Relaxed structures: Ru2Rh

Films of Ru2Rh with (001) faces were cut to different thicknesses. Each has the bulk's composition, and bare surfaces. Indices refer to the conventional cell of the ordered crystal (C2/c). On the hexagonal axes of the simpler crystal in which Ru and Rh aren't told apart, (001) is of the type {0001}. The in-plane lattice was held at the bulk's, and all atoms relaxed.

Ru2Rh (C2/c), relaxed in LDA (GPAW):
{"group": "C2/c", "cell": {"a": 8.014, "b": 4.63, "c": 5.012, "beta": 122.39}, "sites": [["Rh", "4e", 0, 0.084, 0.25], ["Ru", "8f", 0.1664, 0.4172, 0.7505]]}

The (001) surface of Ru2Rh (C2/c), 4.2 Å film, relaxed in LDA (GPAW):
6
Lattice="4.6277 -0.0003 0 -2.3116 4.009 0 0 0 15.1242" pbc="T T F"
Rh -0.363 0.672 6.503
Ru 1.916 2.031 6.593
Ru -0.397 3.321 6.593
Ru 0.389 2.031 8.532
Ru 2.704 3.32 8.532
Rh 2.667 0.671 8.621

The (001) surface of Ru2Rh (C2/c), 6.4 Å film, relaxed in LDA (GPAW):
9
Lattice="4.6277 -0.0003 0 -2.3116 4.009 0 0 0 17.2444" pbc="T T F"
Rh -0.365 0.664 6.524
Ru 1.926 2.025 6.582
Ru -0.382 3.317 6.585
Rh 2.69 0.67 8.622
Ru 0.383 2.005 8.622
Ru 2.688 3.347 8.623
Ru -0.383 0.685 10.662
Rh 1.899 2.029 10.721
Ru -0.422 3.34 10.66

The (001) surface of Ru2Rh (C2/c), 8.5 Å film, relaxed in LDA (GPAW):
12
Lattice="4.6277 -0.0003 0 -2.3116 4.009 0 0 0 19.3646" pbc="T T F"
Rh -0.381 0.667 6.534
Ru 1.921 2.017 6.583
Ru -0.395 3.326 6.587
Rh 2.686 0.667 8.623
Ru 0.377 2.019 8.626
Ru 2.699 3.343 8.613
Ru 4.231 0.666 10.738
Rh 1.921 2.018 10.741
Ru -0.403 3.351 10.751
Ru 2.687 0.668 12.782
Rh 0.36 2.018 12.83
Ru -1.937 3.368 12.778

The (001) surface of Ru2Rh (C2/c), 10.6 Å film, relaxed in LDA (GPAW):
15
Lattice="4.6277 -0.0003 0 -2.3116 4.009 0 0 0 21.4848" pbc="T T F"
Rh -0.374 0.665 6.513
Ru 1.918 2.024 6.572
Ru -0.393 3.322 6.579
Rh 2.687 0.668 8.631
Ru 0.376 2.015 8.623
Ru 2.696 3.348 8.618
Ru 4.232 0.672 10.727
Rh 1.922 2.023 10.742
Ru -0.402 3.35 10.758
Ru 2.687 0.68 12.862
Rh 0.366 2.009 12.853
Ru 2.682 3.356 12.867
Ru 4.203 0.667 14.906
Ru 1.924 2.02 14.913
Rh -0.42 3.365 14.972
